Computed properties of Hf3PdNi2Al3 (P-62m)

The starting structure is a calculated one from the Open Quantum Materials Database.

The DFT code relaxed the cell in r2SCAN, with the DFT code's soft PAW datasets, plane waves to 500 eV, Gaussian smearing of 0.1 eV. That geometry also served for the hybrid HSE06 and the hybrid HSE12. A copy was also relaxed with the machine-learned potential PET-OMat-S.

Computing times, on virtual CPUs of a shared Intel Xeon server
Method | k-points | One run
r2SCAN | 6×6×10 | 85 s on 4 CPUs
r2SCAN+rVV10 | 6×6×10 | 3.5 min on 1 CPU
HSE06 | 6×6×10 | 3.1 min on 8 CPUs
HSE12 | 6×6×10 | 3.8 min on 8 CPUs
PET-OMat-S | n/a | under 1 s on 1 CPU
One run is the wall time to compute the 9-atom cell from scratch, at fixed geometry with those k-points, plus any analysis of its bands, orbitals and charges, which differs between methods.

The properties listed below are for a state with no moment on Ni. HSE06 tends to make a metal's bands too wide and its moments too large, so a GGA is often nearer to measurement. HSE12 tends to make a metal's bands too wide and its moments too large, so a GGA is often nearer to measurement. HSE12 is a refit of the screened hybrid HSE06, with more exact exchange. The density of states is a broadened average over interpolated bands, and can be 20% or more from the value at the Fermi level itself.

The crystal is hexagonal, P-62m (No. 189), with a = 6.941 Å, c = 3.474 Å. Its sites are Al 3g (0, 0.7368, 1/2); Ni 2d (1/3, 2/3, 1/2); Pd 1a (0, 0, 0); Hf 3f (0, 0.4116, 0).

Property | Method and value
Formation energy (eV/atom) | r2SCAN gives −0.691, PET-OMat-S gives −0.662
Volume per atom (Å³) | r2SCAN gives 16.10, PET-OMat-S gives 16.35
Bulk modulus (GPa) | PET-OMat-S gives 138
Density of states at E_F (states/eV per atom) | r2SCAN gives 0.35, HSE06 gives 0.25, HSE12 gives 0.22

It has no band gap in r2SCAN, and the states at the Fermi level are mainly Hf d and Ni d. It has none in HSE06 or HSE12 either.

At 0 K, PET-OMat-S finds it unstable, with imaginary vibration in a supercell of 72 atoms (down to 71i cm⁻¹).